Computed properties of Na3Bi3ZrS8 (R-3m)

Na3Bi3ZrS8 was derived from Ag3Bi3ZrS8 (R-3m) by replacing Ag by Na.

The geometry is from HSE06 (VASP, 450 eV cutoff) under symmetry constraints. Values from r2SCAN (VASP) and the machine-learned potential MACE-MPA-0 follow a separate relaxation.

Computing times, on virtual CPUs of a shared Intel Xeon server
Method | k-points | One run
HSE06 (VASP) | 2×2×2 | 6 min on 12 CPUs
r2SCAN (VASP) | 4×4×4 | 3.8 min on 4 CPUs
mBEEF (VASP) | 4×4×4 | 6.4 min on 2 CPUs
r2SCAN+rVV10 (VASP) | 4×4×4 | 8.6 min on 2 CPUs
B1WC (VASP) | 2×2×2 | 4.1 min on 12 CPUs
MACE-MPA-0 | n/a | under 1 s on 1 CPU
One run is the wall time to compute the 15-atom cell from scratch, at fixed geometry with those k-points, plus any analysis of its bands, orbitals and charges, which differs between methods. Semilocal runs correct the energies, forces and stresses of HSE06 (VASP) and B1WC (VASP) for a coarse k-mesh, and a single run's time leaves them out.

Spin-orbit coupling is left out of the properties listed below, though the crystal holds Bi. The formation energy's elemental references include the S8 molecule. The HSE06 k-mesh is coarse, which can put its gap about 0.05 eV off.

The crystal is trigonal (R-3m). Its primitive cell in POSCAR format:
Na3Bi3ZrS8
1.0
3.978 2.2967 6.7968
-3.978 2.2967 6.7968
0 -4.5934 6.7968
S Zr Na Bi
8 1 3 3
Direct
0.2539 0.2539 0.2539
0.7461 0.7461 0.7461
0.2267 0.7637 0.2267
0.7733 0.2363 0.7733
0.2267 0.2267 0.7637
0.7733 0.7733 0.2363
0.7637 0.2267 0.2267
0.2363 0.7733 0.7733
0 0 0
0 0 0.5
0.5 0 0
0 0.5 0
0.5 0.5 0
0 0.5 0.5
0.5 0 0.5

Band gap (eV): HSE06 gives 2.55, r2SCAN gives 2.23
Formation energy (eV/atom): HSE06 gives −0.972, r2SCAN gives −1.073, MACE-MPA-0 gives −0.911
Volume per atom (Å³): HSE06 gives 24.84, r2SCAN gives 24.74, MACE-MPA-0 gives 25.40
Bulk modulus (GPa): MACE-MPA-0 gives 36
Harmonic-mean electron mass (m_e): r2SCAN gives 0.440
Harmonic-mean hole mass (m_e): HSE06 gives 0.49

In HSE06 the gap is indirect; the valence edge is mainly S p and Bi s; the conduction edge is mainly Bi p and S s.

At 0 K, MACE-MPA-0 finds no imaginary vibration at the zone centre.